Relaxed structures: SiO2

Films of SiO2 with (100) faces were cut to different thicknesses. Each has the bulk's composition, and bare surfaces. The in-plane lattice was held at the bulk's, and all atoms relaxed.

The (100) surface of SiO2 (P41212), 5.0 Å film, relaxed in PBEsol (VASP):
12
Lattice="5.0468 0 0 0 7.0371 0 0 0 17.0568" pbc="T T F"
O 3.655 0.295 7.497
O 0.499 2.279 7.464
O 3.022 2.999 7.464
O 1.132 4.982 7.497
Si 4.06 1.846 7.935
Si 1.536 3.431 7.935
Si 0.987 5.365 9.122
Si 3.511 6.95 9.122
O 3.915 1.464 9.56
O 1.391 3.814 9.56
O 4.548 5.797 9.593
O 2.024 6.518 9.593

The (100) surface of SiO2 (P41212), 7.6 Å film, relaxed in PBEsol (VASP):
18
Lattice="5.0468 0 0 0 7.0371 0 0 0 19.5811" pbc="T T F"
O 0.57 2.21 7.501
O 3.094 3.068 7.501
Si 4.192 2.143 8.275
Si 1.668 3.134 8.275
O 3.614 0.639 8.419
O 1.09 4.639 8.419
O 1.949 2.555 9.791
O 4.473 2.723 9.791
Si 0.632 5.395 9.791
O 4.06 5.562 9.791
O 1.537 6.753 9.791
Si 3.155 6.92 9.791
O 3.614 0.639 11.162
O 1.09 4.639 11.162
Si 4.192 2.143 11.307
Si 1.668 3.134 11.307
O 0.57 2.21 12.08
O 3.094 3.068 12.08

The (100) surface of SiO2 (P41212), 10.1 Å film, relaxed in PBEsol (VASP):
24
Lattice="5.0468 0 0 0 7.0371 0 0 0 22.1055" pbc="T T F"
O 3.349 0.34 6.427
O 0.232 2.344 6.769
Si 3.853 1.541 7.231
O 2.855 2.94 7.314
Si 1.329 3.251 7.413
O 0.916 4.532 8.239
O 4.145 1.337 8.874
O 2.259 6.531 9.408
Si 1.151 5.386 9.635
Si 3.664 0.163 9.875
O 4.776 6.026 10.032
O 1.628 4.314 10.746
O 3.419 0.795 11.359
O 0.27 2.507 12.074
Si 1.382 3.682 12.231
Si 3.896 1.868 12.471
O 2.788 3.012 12.697
O 0.902 4.856 13.232
O 4.131 1.013 13.867
Si 3.718 6.769 14.693
O 2.191 6.458 14.791
Si 1.194 5.059 14.874
O 4.815 5.862 15.337
O 1.698 3.858 15.679
